Relaxed structures: TaAsO5

Films of TaAsO5 with (100) faces were cut to different thicknesses. Each has the bulk's composition, and bare surfaces. Indices refer to the conventional cell of the ordered crystal (P4/n). The in-plane lattice was held at the bulk's, and all atoms relaxed.

TaAsO5 (P4/n), relaxed in PBEsol:
{"group": "P4/n", "origin": 2, "cell": {"a": 6.645, "c": 3.945}, "sites": [["As", "2a", 0.25, 0.75, 0], ["O", "2c", 0.25, 0.25, 0.2638], ["O", "8g", 0.0448, 0.7035, 0.2391], ["Ta", "2c", 0.25, 0.25, 0.7318]]}

TaAsO5 (P4/n), relaxed in r2SCAN:
{"group": "P4/n", "origin": 2, "cell": {"a": 6.61, "c": 3.968}, "sites": [["As", "2a", 0.25, 0.75, 0], ["O", "2c", 0.25, 0.25, 0.2652], ["O", "8g", 0.0458, 0.7004, 0.2362], ["Ta", "2c", 0.25, 0.25, 0.7253]]}

TaAsO5 (P4/n), relaxed in r2SCAN+D3(BJ):
{"group": "P4/n", "origin": 2, "cell": {"a": 6.575, "c": 3.954}, "sites": [["As", "2a", 0.25, 0.75, 0], ["O", "2c", 0.25, 0.25, 0.2619], ["O", "8g", 0.0463, 0.6953, 0.2375], ["Ta", "2c", 0.25, 0.25, 0.7238]]}

The (100) surface of TaAsO5 (P4/n), 6.6 Å film, relaxed in HSE06:
14
Lattice="6.6677 0 0 0 3.9765 0 0 0 19.0497" pbc="T T F"
O 3.334 0.945 6.184
As 3.334 3.964 7.46
O 1.895 3.05 7.702
O 4.772 3.05 7.702
O 0 1.103 7.95
Ta 0 3.261 8.173
O 3.334 0.812 9.04
O 0 3.164 10.01
Ta 3.334 0.716 10.876
O 3.334 2.874 11.1
O 1.438 0.927 11.347
O 5.229 0.927 11.347
As 0 0.013 11.589
O 0 3.032 12.866

The (100) surface of TaAsO5 (P4/n), 6.6 Å film, relaxed in PBEsol:
14
Lattice="6.6455 0 0 0 3.9451 0 0 0 19.0497" pbc="T T F"
O 3.322 0.952 6.135
As 3.323 0 7.43
O 1.889 3 7.691
O 4.757 3 7.69
O 0 1.089 7.957
Ta 0 3.184 8.189
O 3.324 0.846 9.021
O 6.645 3.099 10.029
Ta 3.323 0.761 10.861
O 3.323 2.856 11.093
O 1.434 0.945 11.359
O 5.211 0.945 11.36
As 0 0 11.62
O 0.001 2.993 12.914

The (100) surface of TaAsO5 (P4/n), 6.6 Å film, relaxed in r2SCAN:
14
Lattice="6.6105 0 0 0 3.9683 0 0 0 19.0497" pbc="T T F"
O 3.305 0.944 6.145
As 3.305 3.965 7.433
O 1.883 3.023 7.691
O 4.727 3.023 7.69
O 0 1.089 7.991
Ta 0 3.22 8.202
O 3.306 0.846 9.007
O 0 3.123 10.043
Ta 3.305 0.748 10.848
O 3.305 2.88 11.059
O 1.422 0.945 11.359
O 5.188 0.946 11.36
As 0 0.003 11.617
O 0 3.024 12.905

The (100) surface of TaAsO5 (P4/n), 6.6 Å film, relaxed in r2SCAN+D3(BJ):
14
Lattice="6.5748 0 0 0 3.9539 0 0 0 19.0497" pbc="T T F"
O 3.287 0.948 6.134
As 3.287 0.005 7.424
O 1.874 3.008 7.684
O 4.701 3.008 7.684
O 0 1.083 8.006
Ta 0 3.194 8.213
O 3.287 0.854 8.995
O 0 3.1 10.054
Ta 3.287 0.76 10.837
O 3.287 2.871 11.044
O 1.413 0.946 11.366
O 5.162 0.946 11.366
As 0 3.949 11.626
O 0 3.006 12.916

The (100) surface of TaAsO5 (P4/n), 10.0 Å film, relaxed in HSE06:
21
Lattice="6.6677 0 0 0 3.9765 0 0 0 22.3725" pbc="T T F"
O 3.465 1.078 6.384
O 1.89 3.131 7.604
As 3.33 0.125 7.661
O 6.665 1.109 7.7
O 4.772 3.145 7.875
Ta 0.014 2.921 7.961
O 3.155 0.774 9.243
O 0.213 2.917 9.847
O 5.324 0.852 10.953
Ta 3.334 0.954 11.186
O 3.334 2.778 11.186
As 0 3.912 11.186
O 1.344 0.852 11.419
O 6.455 2.917 12.525
O 3.513 0.774 13.129
Ta 6.653 2.921 14.411
O 1.895 3.145 14.497
As 3.337 0.125 14.711
O 0.003 1.109 14.673
O 4.778 3.131 14.769
O 3.202 1.078 15.988

The (100) surface of TaAsO5 (P4/n), 10.0 Å film, relaxed in PBEsol:
21
Lattice="6.6455 0 0 0 3.9451 0 0 0 22.3725" pbc="T T F"
O 3.53 1.078 6.374
O 1.892 3.072 7.548
As 3.322 0.134 7.664
O 6.644 1.066 7.706
Ta 0.025 2.909 7.985
O 4.751 3.093 7.964
O 3.058 0.797 9.249
O 0.326 2.883 9.861
O 5.308 0.873 10.837
Ta 3.323 0.934 11.186
O 3.323 2.789 11.186
As 0 3.899 11.186
O 1.337 0.873 11.535
O 6.319 2.883 12.512
O 3.587 0.797 13.123
Ta 6.62 2.909 14.388
O 1.894 3.093 14.409
As 3.324 0.134 14.709
O 0.002 1.066 14.666
O 4.754 3.072 14.824
O 3.116 1.078 15.999

The (100) surface of TaAsO5 (P4/n), 10.0 Å film, relaxed in r2SCAN:
21
Lattice="6.6105 0 0 0 3.9683 0 0 0 22.3725" pbc="T T F"
O 3.525 1.073 6.404
O 1.884 3.101 7.551
As 3.302 0.132 7.683
O 6.607 1.081 7.732
Ta 0.024 2.904 7.998
O 4.717 3.119 7.994
O 3.022 0.802 9.251
O 0.337 2.91 9.873
O 5.285 0.863 10.824
Ta 3.305 0.973 11.186
O 3.305 2.805 11.186
As 0 3.918 11.186
O 1.325 0.863 11.548
O 6.274 2.91 12.499
O 3.589 0.802 13.122
Ta 6.586 2.904 14.375
O 1.894 3.119 14.378
O 0.003 1.081 14.641
As 3.308 0.132 14.689
O 4.726 3.101 14.822
O 3.086 1.073 15.969

The (100) surface of TaAsO5 (P4/n), 10.0 Å film, relaxed in r2SCAN+D3(BJ):
21
Lattice="6.5748 0 0 0 3.9539 0 0 0 22.3725" pbc="T T F"
O 3.538 1.068 6.418
O 1.879 3.082 7.541
As 3.285 0.136 7.697
O 6.57 1.064 7.741
Ta 0.026 2.889 8.013
O 4.684 3.1 8.04
O 2.974 0.813 9.255
O 0.37 2.898 9.883
O 5.259 0.865 10.788
Ta 3.287 0.977 11.186
O 3.287 2.81 11.186
As 0 3.905 11.186
O 1.315 0.865 11.584
O 6.204 2.898 12.49
O 3.601 0.813 13.117
O 1.891 3.1 14.332
Ta 6.549 2.889 14.36
O 0.005 1.064 14.631
As 3.289 0.136 14.675
O 4.696 3.082 14.831
O 3.036 1.068 15.954

The (100) surface of TaAsO5 (P4/n), 13.3 Å film, relaxed in HSE06:
28
Lattice="6.6677 0 0 0 3.9765 0 0 0 25.6953" pbc="T T F"
O 3.439 1.121 6.278
As 3.329 0.174 7.56
O 1.885 3.197 7.599
O 6.664 1.192 7.792
O 4.764 3.209 7.819
Ta 0.011 3.013 8.034
O 3.187 0.893 9.135
O 0.171 3.034 9.901
O 5.314 0.944 10.964
Ta 3.33 1.065 11.028
O 3.329 2.89 11.109
As 6.653 0.021 11.299
O 1.37 0.935 11.37
O 6.445 3.051 12.63
O 3.556 0.925 13.065
O 1.964 3.042 14.325
As 3.348 3.955 14.397
O 0.005 1.086 14.586
Ta 0.004 2.912 14.668
O 4.688 3.032 14.731
O 3.163 0.943 15.794
O 0.147 3.083 16.56
Ta 3.323 0.964 17.662
O 5.238 0.768 17.876
O 3.337 2.785 17.903
O 1.449 0.78 18.096
As 0.005 3.802 18.136
O 6.562 2.856 19.418

The (100) surface of TaAsO5 (P4/n), 13.3 Å film, relaxed in PBEsol:
28
Lattice="6.6455 0 0 0 3.9451 0 0 0 25.6953" pbc="T T F"
O 3.492 1.114 6.262
O 1.879 3.127 7.546
As 3.317 0.172 7.555
O 6.641 1.142 7.809
O 4.737 3.146 7.896
Ta 0.018 3.003 8.064
O 3.096 0.903 9.14
O 0.267 2.994 9.924
O 5.297 0.955 10.868
Ta 3.31 1.037 11.029
O 3.311 2.893 11.126
As 6.62 0.027 11.321
O 1.365 0.952 11.483
O 6.311 3.001 12.634
O 3.657 0.944 13.061
O 1.958 2.994 14.212
As 3.348 3.918 14.375
O 0.011 1.053 14.569
Ta 0.013 2.908 14.667
O 4.672 2.99 14.827
O 3.055 0.951 15.771
O 0.227 3.042 16.556
Ta 3.305 0.942 17.631
O 5.231 0.799 17.799
O 3.327 2.803 17.886
O 1.444 0.818 18.149
As 0.006 3.773 18.141
O 6.476 2.831 19.433

The (100) surface of TaAsO5 (P4/n), 13.3 Å film, relaxed in r2SCAN:
28
Lattice="6.6105 0 0 0 3.9683 0 0 0 25.6953" pbc="T T F"
O 3.492 1.11 6.302
As 3.298 0.171 7.585
O 1.871 3.157 7.556
O 6.605 1.155 7.842
O 4.703 3.174 7.938
Ta 0.018 2.991 8.086
O 3.058 0.908 9.151
O 0.284 3.016 9.947
O 5.278 0.947 10.861
Ta 3.294 1.071 11.038
O 3.297 2.905 11.125
As 6.587 0.023 11.325
O 1.354 0.942 11.513
O 6.259 3.034 12.632
O 3.656 0.934 13.064
O 1.951 3.026 14.183
As 3.329 3.945 14.371
O 0.008 1.063 14.57
Ta 0.011 2.897 14.658
O 4.638 3.021 14.835
O 3.021 0.952 15.749
O 0.247 3.06 16.545
Ta 3.288 0.977 17.609
O 5.213 0.795 17.757
O 3.311 2.813 17.853
O 1.434 0.812 18.14
As 0.007 3.797 18.11
O 6.424 2.859 19.393

The (100) surface of TaAsO5 (P4/n), 13.3 Å film, relaxed in r2SCAN+D3(BJ):
28
Lattice="6.5748 0 0 0 3.9539 0 0 0 25.6953" pbc="T T F"
O 3.504 1.105 6.323
As 3.279 0.172 7.605
O 1.861 3.137 7.551
O 6.567 1.138 7.864
O 4.668 3.153 7.99
Ta 0.019 2.976 8.113
O 3.009 0.914 9.163
O 0.319 3.002 9.967
O 5.253 0.945 10.837
Ta 3.274 1.072 11.045
O 3.278 2.907 11.135
As 6.549 0.022 11.337
O 1.345 0.943 11.561
O 6.188 3.017 12.632
O 3.675 0.937 13.063
O 1.942 3.011 14.135
As 3.313 3.932 14.358
O 0.009 1.047 14.56
Ta 0.014 2.882 14.65
O 4.61 3.009 14.859
O 2.968 0.952 15.728
O 0.278 3.04 16.533
Ta 3.269 0.978 17.583
O 5.194 0.801 17.705
O 3.295 2.816 17.831
O 1.426 0.817 18.144
As 0.008 3.782 18.09
O 6.358 2.849 19.372

The (100) surface of TaAsO5 (P4/n), 16.6 Å film, relaxed in HSE06:
35
Lattice="6.6677 0 0 0 3.9765 0 0 0 29.018" pbc="T T F"
O 3.459 1.115 6.336
As 3.332 0.156 7.609
O 1.891 3.171 7.591
O 6.665 1.157 7.725
O 4.767 3.183 7.847
Ta 0.014 2.973 7.984
O 3.166 0.832 9.194
O 0.199 2.981 9.856
O 5.315 0.89 10.944
Ta 3.33 1.004 11.105
O 3.331 2.827 11.161
As 6.656 3.945 11.236
O 1.359 0.88 11.395
O 6.429 2.958 12.545
O 3.551 0.847 13.117
O 1.956 2.99 14.291
O 0 0.997 14.509
Ta 0 2.816 14.509
As 3.334 3.928 14.509
O 4.712 2.99 14.727
O 3.116 0.847 15.901
O 0.238 2.958 16.473
O 5.309 0.88 17.623
As 0.012 3.945 17.782
Ta 3.338 1.004 17.913
O 3.336 2.827 17.857
O 1.353 0.89 18.074
O 6.468 2.981 19.162
O 3.502 0.832 19.824
Ta 6.654 2.973 21.034
O 1.901 3.183 21.171
O 0.003 1.157 21.293
As 3.336 0.156 21.409
O 4.776 3.171 21.427
O 3.209 1.115 22.682

The (100) surface of TaAsO5 (P4/n), 16.6 Å film, relaxed in PBEsol:
35
Lattice="6.6455 0 0 0 3.9451 0 0 0 29.018" pbc="T T F"
O 3.515 1.109 6.33
O 1.891 3.105 7.549
As 3.322 0.159 7.616
O 6.644 1.11 7.746
O 4.744 3.125 7.937
Ta 0.024 2.961 8.02
O 3.077 0.848 9.209
O 0.298 2.944 9.883
O 5.298 0.908 10.854
Ta 3.314 0.981 11.115
O 3.318 2.835 11.18
As 6.627 3.926 11.256
O 1.351 0.903 11.507
O 6.306 2.92 12.552
O 3.628 0.869 13.121
O 1.95 2.952 14.204
O 0 0.968 14.509
Ta 0 2.811 14.509
As 3.323 3.906 14.509
O 4.696 2.952 14.814
O 3.018 0.869 15.897
O 0.339 2.92 16.466
O 5.294 0.903 17.511
O 3.327 2.835 17.838
As 0.018 3.926 17.762
Ta 3.332 0.981 17.903
O 1.348 0.908 18.164
O 6.347 2.944 19.135
O 3.568 0.848 19.809
Ta 6.622 2.961 20.998
O 1.902 3.125 21.081
O 0.001 1.11 21.272
As 3.324 0.159 21.402
O 4.755 3.105 21.469
O 3.13 1.109 22.688

The (100) surface of TaAsO5 (P4/n), 16.6 Å film, relaxed in r2SCAN:
35
Lattice="6.6105 0 0 0 3.9683 0 0 0 29.018" pbc="T T F"
O 3.51 1.104 6.377
O 1.88 3.134 7.567
As 3.3 0.158 7.653
O 6.605 1.124 7.789
O 4.707 3.152 7.986
Ta 0.02 2.953 8.051
O 3.038 0.854 9.226
O 0.311 2.968 9.914
O 5.275 0.9 10.857
Ta 3.296 1.018 11.131
O 3.301 2.849 11.19
As 6.592 3.946 11.271
O 1.339 0.894 11.541
O 6.255 2.951 12.558
O 3.627 0.863 13.134
O 1.947 2.981 14.186
O 0 0.98 14.509
Ta 0 2.805 14.509
As 3.305 3.929 14.509
O 4.664 2.981 14.832
O 2.983 0.863 15.884
O 0.356 2.951 16.46
O 5.272 0.894 17.477
As 0.019 3.946 17.747
O 3.31 2.849 17.828
Ta 3.315 1.018 17.887
O 1.335 0.9 18.162
O 6.3 2.968 19.104
O 3.573 0.854 19.792
Ta 6.59 2.953 20.967
O 1.904 3.152 21.033
O 0.005 1.124 21.229
As 3.31 0.158 21.365
O 4.73 3.134 21.451
O 3.101 1.104 22.641

The (100) surface of TaAsO5 (P4/n), 16.6 Å film, relaxed in r2SCAN+D3(BJ):
35
Lattice="6.5748 0 0 0 3.9539 0 0 0 29.018" pbc="T T F"
O 3.519 1.098 6.405
O 1.872 3.114 7.574
As 3.282 0.159 7.681
O 6.567 1.107 7.816
O 4.673 3.132 8.044
Ta 0.021 2.938 8.083
O 2.991 0.862 9.246
O 0.342 2.956 9.94
O 5.249 0.902 10.842
Ta 3.275 1.02 11.146
O 3.282 2.852 11.206
As 6.554 3.932 11.289
O 1.327 0.897 11.591
O 6.187 2.937 12.565
O 3.638 0.868 13.143
O 1.94 2.967 14.158
O 0 0.965 14.509
Ta 0 2.79 14.509
As 3.287 3.918 14.509
O 4.635 2.967 14.861
O 2.937 0.868 15.875
O 0.388 2.937 16.453
O 5.247 0.897 17.428
As 0.021 3.932 17.73
O 3.293 2.852 17.812
Ta 3.299 1.02 17.872
O 1.326 0.902 18.176
O 6.233 2.956 19.078
O 3.584 0.862 19.772
Ta 6.553 2.938 20.935
O 1.902 3.132 20.974
O 0.007 1.107 21.202
As 3.293 0.159 21.337
O 4.702 3.114 21.444
O 3.056 1.098 22.613
